Relaxed structures: CaPtGe

Films of CaPtGe with (001) faces were cut to different thicknesses. Each has the bulk's composition, and bare surfaces. Indices refer to the conventional cell of the ordered crystal (P213). The in-plane lattice was held at the bulk's, and all atoms relaxed.

The (001) surface of CaPtGe (P213), 6.4 Å film, relaxed in r2SCAN (VASP):
12
Lattice="6.4613 0 0 0 6.4613 0 0 0 18.4958" pbc="T T F"
Ge 0.553 6.182 6.554
Ca 3.906 0.824 7.038
Pt 5.296 4.699 7.156
Pt 1.2 1.194 8.302
Ge 5.9 2.802 8.431
Ca 2.528 4.082 8.542
Ca 5.759 5.61 9.954
Ge 2.669 0.429 10.065
Pt 4.43 2.037 10.194
Pt 2.066 4.993 11.34
Ca 0.676 2.407 11.458
Ge 3.784 3.51 11.942

The (001) surface of CaPtGe (P213), 6.4 Å film, relaxed in PBEsol (GPAW):
12
Lattice="6.4311 0 0 0 6.4311 0 0 0 18.4958" pbc="T T F"
Ge 0.538 6.141 6.601
Ca 3.878 0.85 7.086
Pt 5.206 4.682 7.136
Pt 1.223 1.169 8.346
Ge 5.918 2.806 8.388
Ca 2.53 4.077 8.58
Ca 5.746 5.57 9.916
Ge 2.703 0.41 10.108
Pt 4.439 2.047 10.15
Ca 0.662 2.366 11.41
Pt 1.991 4.965 11.359
Ge 3.753 3.506 11.895

The (001) surface of CaPtGe (P213), 9.6 Å film, relaxed in r2SCAN (VASP):
18
Lattice="6.4613 0 0 0 6.4613 0 0 0 21.7119" pbc="T T F"
Ge 0.708 5.998 6.407
Ca 4.178 0.783 7.046
Pt 5.474 4.605 7.296
Pt 1.272 1.107 8.084
Ca 2.583 4.024 8.508
Ge 6.084 2.737 8.647
Ge 2.748 0.39 9.812
Ca 5.734 5.619 10.038
Pt 4.402 2.067 10.231
Pt 2.059 5.298 11.481
Ca 0.727 2.388 11.674
Ge 3.713 3.621 11.9
Ge 0.377 5.968 13.065
Ca 3.879 0.793 13.203
Pt 5.189 4.338 13.628
Pt 0.987 1.375 14.416
Ca 2.283 4.014 14.665
Ge 5.753 2.768 15.305

The (001) surface of CaPtGe (P213), 9.6 Å film, relaxed in PBEsol (GPAW):
18
Lattice="6.4311 0 0 0 6.4311 0 0 0 21.7119" pbc="T T F"
Ge 0.636 5.904 6.437
Ca 4.147 0.826 7.101
Pt 5.337 4.558 7.327
Pt 1.281 1.043 8.084
Ge 6.13 2.733 8.644
Ca 2.571 4.036 8.577
Ge 2.744 0.411 9.855
Ca 5.731 5.61 10.019
Pt 4.41 2.084 10.195
Pt 2.021 5.3 11.516
Ca 0.7 2.394 11.693
Ge 3.687 3.626 11.857
Ca 3.861 0.82 13.135
Ge 0.301 5.949 13.068
Pt 5.15 4.259 13.628
Pt 1.095 1.342 14.384
Ca 2.284 4.041 14.611
Ge 5.795 2.688 15.275

The (001) surface of CaPtGe (P213), 12.9 Å film, relaxed in r2SCAN (VASP):
24
Lattice="6.4613 0 0 0 6.4613 0 0 0 24.9279" pbc="T T F"
Ge 0.55 5.996 6.386
Ca 4.125 0.822 7.033
Pt 5.369 4.576 7.33
Pt 1.205 1.109 8.023
Ca 2.49 4.04 8.48
Ge 6.028 2.717 8.679
Ge 2.678 0.458 9.779
Ca 5.637 5.625 10.058
Pt 4.353 2.084 10.284
Pt 2.008 5.318 11.397
Ca 0.69 2.43 11.706
Ge 3.634 3.662 11.928
Ge 0.403 6.03 13
Ca 3.921 0.8 13.222
Pt 5.239 4.374 13.531
Pt 1.122 1.146 14.644
Ca 2.407 4.066 14.87
Ge 5.908 2.773 15.149
Ge 2.798 0.514 16.249
Ca 5.72 5.652 16.448
Pt 4.436 2.121 16.905
Pt 2.138 5.116 17.598
Ca 0.894 2.409 17.895
Ge 3.781 3.696 18.542

The (001) surface of CaPtGe (P213), 12.9 Å film, relaxed in PBEsol (GPAW):
24
Lattice="6.4311 0 0 0 6.4311 0 0 0 24.9279" pbc="T T F"
Ge 0.489 5.895 6.405
Ca 4.113 0.846 7.088
Pt 5.263 4.517 7.385
Pt 1.218 1.037 8.014
Ca 2.483 4.026 8.54
Ge 6.077 2.692 8.698
Ge 2.676 0.466 9.808
Ca 5.628 5.594 10.07
Pt 4.371 2.078 10.274
Pt 1.994 5.297 11.413
Ca 0.669 2.432 11.749
Ge 3.605 3.629 11.918
Ge 0.39 6.018 13.01
Ca 3.884 0.784 13.179
Pt 5.209 4.35 13.515
Pt 1.155 1.138 14.654
Ca 2.412 4.053 14.858
Ge 5.892 2.75 15.12
Ge 2.861 0.524 16.23
Ca 5.698 5.621 16.388
Pt 4.434 2.179 16.914
Pt 2.048 5.13 17.543
Ca 0.897 2.37 17.84
Ge 3.705 3.752 18.523
